Relaxed structures: VMoN2

Films of VMoN2 with (11-20) faces were cut to different thicknesses. Each has the bulk's composition, and bare surfaces. Indices refer to the conventional cell of the ordered crystal (P63/mmc). The in-plane lattice was held at the bulk's, and all atoms relaxed.

The (11-20) surface of VMoN2 (P63/mmc), 4.2 Å film, relaxed in LDA:
24
Lattice="10.7494 0 0 0 4.8142 0 0 0 15.7799" pbc="T T F"
N 6.624 0.91 6.576
N 9.5 0.91 6.576
N 1.249 3.905 6.576
N 4.126 3.905 6.576
Mo 8.062 2.273 6.657
V 0 2.407 6.689
V 5.375 2.407 6.689
Mo 2.687 2.541 6.657
V 0 0 7.89
Mo 2.687 0.01 7.89
V 5.375 0 7.89
N 1.252 1.551 7.89
N 4.123 1.551 7.89
N 6.626 3.263 7.89
N 9.498 3.263 7.89
Mo 8.062 4.804 7.89
Mo 8.062 2.273 9.123
V 0 2.407 9.091
V 5.375 2.407 9.091
Mo 2.687 2.541 9.123
N 6.624 0.91 9.204
N 9.5 0.91 9.204
N 1.249 3.905 9.204
N 4.126 3.905 9.204

The (11-20) surface of VMoN2 (P63/mmc), 5.6 Å film, relaxed in LDA:
32
Lattice="10.7494 0 0 0 4.8142 0 0 0 17.1699" pbc="T T F"
N 6.626 0.924 6.586
N 9.498 0.924 6.586
Mo 8.062 2.314 6.639
Mo 2.687 2.5 6.639
N 1.251 3.89 6.586
N 4.124 3.89 6.586
V 0 2.407 6.778
V 5.375 2.407 6.778
V 0 0 7.786
V 5.375 0 7.786
Mo 8.062 0.022 7.824
Mo 2.687 4.793 7.824
N 1.307 1.567 7.881
N 4.068 1.567 7.881
N 6.681 3.247 7.881
N 9.443 3.247 7.881
N 6.681 0.84 9.289
N 9.443 0.84 9.289
Mo 2.687 2.385 9.346
Mo 8.062 2.429 9.346
N 1.307 3.974 9.289
N 4.068 3.974 9.289
V 0 2.407 9.384
V 5.375 2.407 9.384
V 0 0 10.392
V 5.375 0 10.392
Mo 2.687 0.093 10.531
Mo 8.062 4.721 10.531
N 1.251 1.483 10.584
N 4.124 1.483 10.584
N 6.626 3.331 10.584
N 9.498 3.331 10.584

The (11-20) surface of VMoN2 (P63/mmc), 6.9 Å film, relaxed in LDA:
40
Lattice="10.7494 0 0 0 4.8142 0 0 0 18.5599" pbc="T T F"
N 6.632 0.926 6.573
N 9.492 0.926 6.573
Mo 8.062 2.304 6.584
Mo 2.687 2.511 6.584
N 1.257 3.888 6.573
N 4.117 3.888 6.573
V 0 2.407 6.765
V 5.375 2.407 6.765
V 0 0 7.764
V 5.375 0 7.764
Mo 8.062 0.026 7.852
N 1.323 1.566 7.883
N 4.052 1.566 7.883
N 6.697 3.248 7.883
N 9.427 3.248 7.883
Mo 2.687 4.789 7.852
N 6.689 0.808 9.28
N 9.435 0.808 9.28
V 0 2.407 9.28
Mo 2.687 2.387 9.28
V 5.375 2.407 9.28
Mo 8.062 2.427 9.28
N 1.314 4.006 9.28
N 4.06 4.006 9.28
Mo 8.062 0.026 10.708
N 1.323 1.566 10.677
N 4.052 1.566 10.677
N 6.697 3.248 10.677
N 9.427 3.248 10.677
Mo 2.687 4.789 10.708
V 0 0 10.796
V 5.375 0 10.796
V 0 2.407 11.795
V 5.375 2.407 11.795
N 6.632 0.926 11.987
N 9.492 0.926 11.987
Mo 8.062 2.304 11.976
Mo 2.687 2.511 11.976
N 1.257 3.888 11.987
N 4.117 3.888 11.987
